Relaxed structures: Ca2Pt3PdSi4

In Ca2Pt3PdSi4, one Si atom in 12 (site 2 of 3) was replaced by Ge or Sb. All runs used one cell of 30 atoms, in which the atoms and the lattice relaxed.

Ca2Pt3PdSi4 (C222), relaxed in r2SCAN:
{"group": "C222", "cell": {"a": 5.908, "b": 5.926, "c": 9.919}, "sites": [["Ca", "4k", 0.25, 0.25, 0.2539], ["Pd", "2a", 0, 0, 0], ["Pt", "2b", 0, 0.5, 0], ["Pt", "4k", 0.25, 0.25, 0.6264], ["Si", "2c", 0, 0.5, 0.5], ["Si", "2d", 0, 0, 0.5], ["Si", "4k", 0.25, 0.25, 0.869]]}

Ca2Pt3PdSi4 (C222), relaxed in PBEsol:
{"group": "C222", "cell": {"a": 5.863, "b": 5.887, "c": 9.913}, "sites": [["Ca", "4k", 0.25, 0.25, 0.2537], ["Pd", "2a", 0, 0, 0], ["Pt", "2b", 0, 0.5, 0], ["Pt", "4k", 0.25, 0.25, 0.627], ["Si", "2c", 0, 0.5, 0.5], ["Si", "2d", 0, 0, 0.5], ["Si", "4k", 0.25, 0.25, 0.8684]]}

Ca2Pt3PdSi4 (C222), relaxed in HSE06:
{"group": "C222", "cell": {"a": 5.95, "b": 5.954, "c": 9.795}, "sites": [["Ca", "4k", 0.25, 0.25, 0.7449], ["Pd", "2a", 0, 0, 0], ["Pt", "2b", 0, 0.5, 0], ["Pt", "4k", 0.25, 0.25, 0.3742], ["Si", "2c", 0, 0.5, 0.5], ["Si", "2d", 0, 0, 0.5], ["Si", "4k", 0.25, 0.25, 0.1286]]}

Ge substituting for Si (site 2 of 3) in Ca2Pt3PdSi4 (C222), 1 in 12, relaxed in r2SCAN:
{"group": "C222", "cell": {"a": 5.93, "b": 17.846, "c": 9.911}, "sites": [["Ca", "4k", 0.25, 0.25, 0.7484], ["Ca", "8l", 0.2487, 0.0832, 0.2542], ["Ge", "2d", 0, 0, 0.5], ["Pd", "2a", 0, 0, 0], ["Pd", "4g", 0, 0.334, 0], ["Pt", "2b", 0, 0.5, 0], ["Pt", "4g", 0, 0.1664, 0], ["Pt", "4k", 0.25, 0.25, 0.3711], ["Pt", "8l", 0.2435, 0.4138, 0.6273], ["Si", "2c", 0, 0.5, 0.5], ["Si", "4h", 0, 0.1682, 0.5], ["Si", "4h", 0, 0.3311, 0.5], ["Si", "4k", 0.25, 0.25, 0.1287], ["Si", "8l", 0.2498, 0.417, 0.8695]]}

Ge substituting for Si (site 2 of 3) in Ca2Pt3PdSi4 (C222), 1 in 12, relaxed in PBEsol:
{"group": "C222", "cell": {"a": 5.887, "b": 17.718, "c": 9.907}, "sites": [["Ca", "4k", 0.25, 0.25, 0.7484], ["Ca", "8l", 0.2486, 0.0832, 0.2538], ["Ge", "2d", 0, 0, 0.5], ["Pd", "2a", 0, 0, 0], ["Pd", "4g", 0, 0.3339, 0], ["Pt", "2b", 0, 0.5, 0], ["Pt", "4g", 0, 0.1665, 0], ["Pt", "4k", 0.25, 0.25, 0.3708], ["Pt", "8l", 0.2434, 0.4139, 0.6281], ["Si", "2c", 0, 0.5, 0.5], ["Si", "4h", 0, 0.168, 0.5], ["Si", "4h", 0, 0.3313, 0.5], ["Si", "4k", 0.25, 0.25, 0.1295], ["Si", "8l", 0.2498, 0.417, 0.869]]}

Ge substituting for Si (site 2 of 3) in Ca2Pt3PdSi4 (C222), 1 in 12, relaxed in HSE06:
{"group": "C222", "cell": {"a": 6.001, "b": 17.905, "c": 9.763}, "sites": [["Ca", "4k", 0.25, 0.25, 0.747], ["Ca", "8l", 0.2491, 0.0832, 0.2551], ["Ge", "2d", 0, 0, 0.5], ["Pd", "2a", 0, 0, 0], ["Pd", "4g", 0, 0.3341, 0], ["Pt", "2b", 0, 0.5, 0], ["Pt", "4g", 0, 0.1665, 0], ["Pt", "4k", 0.25, 0.25, 0.3718], ["Pt", "8l", 0.2436, 0.4139, 0.6268], ["Si", "2c", 0, 0.5, 0.5], ["Si", "4h", 0, 0.1681, 0.5], ["Si", "4h", 0, 0.3313, 0.5], ["Si", "4k", 0.25, 0.25, 0.1256], ["Si", "8l", 0.25, 0.417, 0.8727]]}

Sb substituting for Si (site 2 of 3) in Ca2Pt3PdSi4 (C222), 1 in 12, relaxed in r2SCAN:
{"group": "C222", "cell": {"a": 6.02, "b": 18.009, "c": 9.854}, "sites": [["Ca", "4k", 0.25, 0.25, 0.7519], ["Ca", "8l", 0.2489, 0.4155, 0.2501], ["Pd", "2a", 0, 0, 0], ["Pd", "4g", 0, 0.335, 0], ["Pt", "2b", 0, 0.5, 0], ["Pt", "4g", 0, 0.1668, 0], ["Pt", "4k", 0.25, 0.25, 0.3687], ["Pt", "8l", 0.2337, 0.4095, 0.629], ["Sb", "2d", 0, 0, 0.5], ["Si", "2c", 0, 0.5, 0.5], ["Si", "4h", 0, 0.171, 0.5], ["Si", "4h", 0, 0.328, 0.5], ["Si", "4k", 0.25, 0.25, 0.1244], ["Si", "8l", 0.2493, 0.0827, 0.8729]]}

Sb substituting for Si (site 2 of 3) in Ca2Pt3PdSi4 (C222), 1 in 12, relaxed in PBEsol:
{"group": "C222", "cell": {"a": 5.944, "b": 17.855, "c": 9.907}, "sites": [["Ca", "4k", 0.25, 0.25, 0.7517], ["Ca", "8l", 0.2499, 0.4157, 0.2498], ["Pd", "2a", 0, 0, 0], ["Pd", "4g", 0, 0.3346, 0], ["Pt", "2b", 0, 0.5, 0], ["Pt", "4g", 0, 0.1668, 0], ["Pt", "4k", 0.25, 0.25, 0.3683], ["Pt", "8l", 0.2334, 0.4097, 0.6305], ["Sb", "2d", 0, 0, 0.5], ["Si", "2c", 0, 0.5, 0.5], ["Si", "4h", 0, 0.1705, 0.5], ["Si", "4h", 0, 0.3283, 0.5], ["Si", "4k", 0.25, 0.25, 0.1263], ["Si", "8l", 0.2495, 0.0828, 0.8715]]}

Sb substituting for Si (site 2 of 3) in Ca2Pt3PdSi4 (C222), 1 in 12, relaxed in HSE06:
{"group": "C222", "cell": {"a": 6.046, "b": 18.042, "c": 9.779}, "sites": [["Ca", "4k", 0.25, 0.25, 0.7504], ["Ca", "8l", 0.2484, 0.4155, 0.2511], ["Pd", "2a", 0, 0, 0], ["Pd", "4g", 0, 0.3353, 0], ["Pt", "2b", 0, 0.5, 0], ["Pt", "4g", 0, 0.1672, 0], ["Pt", "4k", 0.25, 0.25, 0.3689], ["Pt", "8l", 0.2346, 0.4098, 0.6285], ["Sb", "2d", 0, 0, 0.5], ["Si", "2c", 0, 0.5, 0.5], ["Si", "4h", 0, 0.171, 0.5], ["Si", "4h", 0, 0.3283, 0.5], ["Si", "4k", 0.25, 0.25, 0.1227], ["Si", "8l", 0.2487, 0.0827, 0.8747]]}
